Relaxed structures: HfZrO4

Films of HfZrO4 with (001) faces were cut to different thicknesses. Each has the bulk's composition, and bare surfaces. Indices refer to the conventional cell of the ordered crystal (P21). The in-plane lattice was held at the bulk's, and all atoms relaxed.

The (001) surface of HfZrO4 (P21), 5.2 Å film, relaxed in PBEsol (VASP):
12
Lattice="5.103 0 0 0 5.1868 0 0 0 17.7657" pbc="T T F"
O 4.748 3.116 6.612
Zr 1.456 2.526 6.876
O 2.916 1.309 7.616
O 2.391 3.987 7.69
O 0.67 1.782 8.557
Hf 4.006 2.839 8.58
Hf 1.974 0.246 9.185
O 0.207 4.376 9.209
O 3.589 1.394 10.075
O 3.064 3.903 10.149
Zr 4.524 5.12 10.89
O 1.232 0.522 11.153

The (001) surface of HfZrO4 (P21), 10.4 Å film, relaxed in PBEsol (VASP):
24
Lattice="5.103 0 0 0 5.1868 0 0 0 22.9615" pbc="T T F"
O 4.739 3.13 6.637
Zr 1.451 2.516 6.858
O 2.884 1.285 7.59
O 2.387 3.945 7.73
O 0.624 1.73 8.501
Hf 4.018 2.839 8.612
Hf 1.907 0.233 9.139
O 0.133 4.355 9.305
O 3.46 1.39 10.1
O 2.934 3.879 10.251
O 1.176 0.833 11.03
Zr 4.526 4.986 11.241
Zr 2.331 2.392 11.721
O 0.578 3.427 11.931
O 3.923 1.285 12.711
O 3.397 3.983 12.861
O 1.621 1.762 13.657
Hf 4.95 2.826 13.822
Hf 2.839 0.246 14.349
O 1.13 4.323 14.46
O 4.47 1.352 15.232
O 3.973 3.878 15.372
Zr 0.303 5.11 16.103
O 2.118 0.537 16.325

The (001) surface of HfZrO4 (P21), 15.6 Å film, relaxed in PBEsol (VASP):
36
Lattice="5.103 0 0 0 5.1868 0 0 0 28.1573" pbc="T T F"
O 4.739 3.134 6.637
Zr 1.449 2.511 6.855
O 2.881 1.278 7.583
O 2.385 3.936 7.734
O 0.615 1.714 8.488
Hf 4.017 2.835 8.611
Hf 1.905 0.229 9.136
O 0.135 4.341 9.313
O 3.455 1.387 10.092
O 2.934 3.881 10.258
O 1.168 0.834 11.022
Zr 4.527 4.977 11.252
Zr 2.33 2.391 11.708
O 0.574 3.428 11.954
O 3.898 1.268 12.701
O 3.394 3.951 12.885
O 1.589 1.755 13.626
Hf 4.965 2.829 13.861
Hf 2.769 0.236 14.296
O 1.042 4.349 14.532
O 4.34 1.358 15.272
O 3.836 3.862 15.456
O 2.057 0.835 16.204
Zr 0.301 4.984 16.449
Zr 3.207 2.384 16.905
O 1.463 3.428 17.135
O 4.8 1.288 17.899
O 4.279 3.981 18.065
O 2.496 1.747 18.844
Hf 0.726 2.823 19.021
Hf 3.717 0.242 19.547
O 2.016 4.307 19.669
O 0.247 1.343 20.423
O 4.854 3.872 20.575
Zr 1.182 5.104 21.303
O 2.995 0.541 21.521
